Monoclinic In3GaAl4P6As2 from first principles

This crystal was modelled from Ga2Al2P3As (Pm; itself made from GaP by substitution) by replacing 75% of the Ga by In in an ordered pattern.

Method
PBEsol: plane-wave DFT (VASP), gave the structure
HSE06@PBE: hybrid DFT (GPAW), at the PBEsol geometry
PET-OMat-S+D3(BJ): machine-learned potential, relaxed for itself

Computing times, on virtual CPUs of a shared server
Method | k-points | One run
PBEsol (VASP) | 4×7×2 | not given
HSE06@PBE (GPAW) | 2×4×1 | 80 s on 4 CPUs
PET-OMat-S+D3(BJ) | n/a | under 1 s on 1 CPU
One run is the wall time to compute the 16-atom cell from scratch, at fixed geometry with those k-points, plus any analysis of its bands, orbitals and charges, which differs between methods.

The HSE06@PBE k-mesh misses a band edge, which was reached by a step of 0.23 eV along the PBEsol bands. The formation energy's elemental references include orthorhombic P.

Structure
The crystal is monoclinic (Pm). Its primitive cell in extended XYZ format, in Å:
16
Lattice="6.9469 0 0.0028 0 4.0066 0 -2.3139 0 13.1008" pbc="T T T"
Al 2.324 0 6.461
Al 1.186 2.003 3.285
Al 5.786 2.003 6.51
Al 4.605 0 3.304
P -0.002 0 7.182
P 4.739 0 0.957
P 4.628 0 10.821
P 3.481 2.003 7.213
P 2.316 0 4.05
P 1.055 2.003 0.911
Ga 0.003 0 0.104
In 3.541 2.003 9.777
In 3.464 2.003 0.137
In -0.073 0 9.717
As 1.16 2.003 10.667
As 5.793 2.003 4.082

Properties
Property | PBEsol | HSE06@PBE | PET-OMat-S+D3(BJ)
Band gap (eV) | 0.85 | 1.63 | n/a
Formation energy (eV/atom) | −0.358 | n/a | −0.347
Volume per atom (Å³) | 22.79 | n/a | 22.74
Bulk modulus (GPa) | n/a | n/a | 73

In PBEsol the gap is nearly direct; the valence edge is mainly As p and P p. The tight-binding model GFN1-xTB has no result, as it failed a test of convergence.

Stability
At 0 K, PET-OMat-S+D3(BJ) finds no imaginary vibration in a supercell of 64 atoms. Its PBEsol energy of mixing from Ga2Al2P3As and In2Al2P3As in the Pm structure is +9 meV/atom.